Relaxed structures: Zr4InTe8

One point defect at a time was put into Zr4InTe8: Te vacancy (3-fold site); In-on-Te antisite (3-fold site); C interstitial. The perfect cell has 26 atoms. Its lattice was held, and the atoms relaxed.

Zr4InTe8 (R-3m), relaxed in r2SCAN:
{"group": "R-3m", "cell": {"a": 8.052, "c": 23.869}, "sites": [["In", "3a", 0, 0, 0], ["Te", "6c", 0, 0, 0.2405], ["Te", "18h", 0.0022, 0.5011, 0.241], ["Zr", "3b", 0, 0, 0.5], ["Zr", "9d", 0, 0.5, 0.5]]}

Zr4InTe8 (R-3m), relaxed in PBEsol:
{"group": "R-3m", "cell": {"a": 7.801, "c": 23.627}, "sites": [["In", "3a", 0, 0, 0], ["Te", "6c", 0, 0, 0.2429], ["Te", "18h", 0.0026, 0.5013, 0.2433], ["Zr", "3b", 0, 0, 0.5], ["Zr", "9d", 0, 0.5, 0.5]]}

A neutral Te vacancy (3-fold site) in Zr4InTe8 (R-3m), 26-atom cell, relaxed in r2SCAN:
{"group": "R3m", "cell": {"a": 8.052, "c": 47.739}, "sites": [["In", "3a", 0, 0, 0.5001], ["In", "3a", 0, 0, 0.9984], ["Te", "3a", 0, 0, 0.1194], ["Te", "3a", 0, 0, 0.3789], ["Te", "3a", 0, 0, 0.6333], ["Te", "9b", 0.0024, 0.5012, 0.3788], ["Te", "9b", 0.0087, 0.5043, 0.6166], ["Te", "9b", 0.1673, 0.3345, 0.2124], ["Te", "9b", 0.1674, 0.3347, 0.453], ["Zr", "3a", 0, 0, 0.2493], ["Zr", "3a", 0, 0, 0.7493], ["Zr", "9b", 0.0001, 0.5, 0.7491], ["Zr", "9b", 0.069, 0.5345, 0.2543]]}

A neutral Te vacancy (3-fold site) in Zr4InTe8 (R-3m), 26-atom cell, relaxed in PBEsol:
{"group": "R3m", "cell": {"a": 7.801, "c": 47.254}, "sites": [["In", "3a", 0, 0, 0.0013], ["In", "3a", 0, 0, 0.4999], ["Te", "3a", 0, 0, 0.3662], ["Te", "3a", 0, 0, 0.6231], ["Te", "3a", 0, 0, 0.8802], ["Te", "9b", 0.0006, 0.5003, 0.8798], ["Te", "9b", 0.0011, 0.5006, 0.1215], ["Te", "9b", 0.1686, 0.3372, 0.9564], ["Te", "9b", 0.1704, 0.3408, 0.7142], ["Zr", "3a", 0, 0, 0.2511], ["Zr", "3a", 0, 0, 0.75], ["Zr", "9b", 0.0001, 0.5, 0.2516], ["Zr", "9b", 0.1986, 0.3972, 0.0788]]}

A neutral In-on-Te antisite (3-fold site) in Zr4InTe8 (R-3m), 26-atom cell, relaxed in r2SCAN:
{"group": "R3m", "cell": {"a": 8.052, "c": 47.739}, "sites": [["In", "3a", 0, 0, 0.4997], ["In", "3a", 0, 0, 0.8801], ["In", "3a", 0, 0, 0.9998], ["Te", "3a", 0, 0, 0.1206], ["Te", "3a", 0, 0, 0.3802], ["Te", "3a", 0, 0, 0.6226], ["Te", "9b", 0.0014, 0.5007, 0.3798], ["Te", "9b", 0.0021, 0.5011, 0.6191], ["Te", "9b", 0.0053, 0.5026, 0.8784], ["Te", "9b", 0.1683, 0.3367, 0.4542], ["Zr", "3a", 0, 0, 0.2499], ["Zr", "3a", 0, 0, 0.75], ["Zr", "9b", 0.0001, 0.5, 0.7504], ["Zr", "9b", 0.0215, 0.5108, 0.2505]]}

A neutral In-on-Te antisite (3-fold site) in Zr4InTe8 (R-3m), 26-atom cell, relaxed in PBEsol:
{"group": "R3m", "cell": {"a": 7.801, "c": 47.254}, "sites": [["In", "3a", 0, 0, 0.0002], ["In", "3a", 0, 0, 0.1217], ["In", "3a", 0, 0, 0.5003], ["Te", "3a", 0, 0, 0.3761], ["Te", "3a", 0, 0, 0.6211], ["Te", "3a", 0, 0, 0.8782], ["Te", "9b", 0.0044, 0.5022, 0.8781], ["Te", "9b", 0.1673, 0.3346, 0.9547], ["Te", "9b", 0.1679, 0.3358, 0.7128], ["Te", "9b", 0.1697, 0.3394, 0.456], ["Zr", "3a", 0, 0, 0.2502], ["Zr", "3a", 0, 0, 0.7497], ["Zr", "9b", 0, 0.5, 0.2496], ["Zr", "9b", 0.1772, 0.3544, 0.0829]]}

A neutral C interstitial in Zr4InTe8 (R-3m), 26-atom cell, relaxed in r2SCAN:
27
Lattice="-4.0262 6.9736 0 8.0524 0 0 0 -4.649 -15.9129" pbc="T T T"
In -3.916 2.316 -15.822
Te 1.497 1.347 -14.571
Te -0.188 -2.379 -13.617
Te 3.756 -2.318 -13.564
Te -2.238 1.083 -13.534
C 1.873 1.055 -12.482
Zr 0.071 0.059 -11.974
Zr 1.794 3.161 -12.022
Zr 3.644 0.037 -11.82
Zr -2.223 3.448 -11.813
Te 5.923 -1.239 -10.29
Te -0.245 2.258 -10.06
Te 1.775 -1.264 -9.962
Te 3.828 2.333 -10.02
In 4.188 -2.255 -8.088
Te 0.103 0.023 -5.777
Te 4.133 0.027 -5.784
Te -1.913 3.508 -5.779
Te 2.12 3.512 -5.783
Zr 2.117 -1.136 -4.022
Zr 6.143 -1.139 -4.015
Zr 0.107 2.346 -4.02
Zr 4.135 2.35 -3.996
Te 0.104 4.671 -2.259
Te 2.108 1.18 -2.243
Te 6.153 1.187 -2.233
Te 4.137 4.681 -2.235

A neutral C interstitial in Zr4InTe8 (R-3m), 26-atom cell, relaxed in PBEsol:
27
Lattice="-3.9004 6.7556 0 7.8007 0 0 0 -4.5037 -15.7513" pbc="T T T"
In -3.839 2.199 -15.709
Te 1.332 1.351 -14.487
Te -0.164 -2.301 -13.558
Te 3.651 -2.205 -13.47
Te -2.188 1.049 -13.436
C 1.869 1.017 -12.457
Zr 0.067 0.053 -11.883
Zr 1.755 3.092 -11.912
Zr -2.14 3.354 -11.695
Zr 3.562 0.039 -11.62
Te 5.803 -1.207 -10.124
Te -0.217 2.184 -9.929
Te 1.7 -1.214 -9.801
Te 3.701 2.287 -9.846
In 4.031 -2.205 -7.955
Te 0.103 0.018 -5.772
Te 4.004 0.028 -5.777
Te -1.859 3.386 -5.765
Te 2.06 3.39 -5.775
Zr 2.055 -1.103 -3.977
Zr 5.953 -1.109 -3.973
Zr 0.108 2.267 -3.972
Zr 3.999 2.264 -3.947
Te 5.956 1.146 -2.153
Te 0.106 4.522 -2.17
Te 4.01 4.519 -2.162
Te 2.037 1.131 -2.148
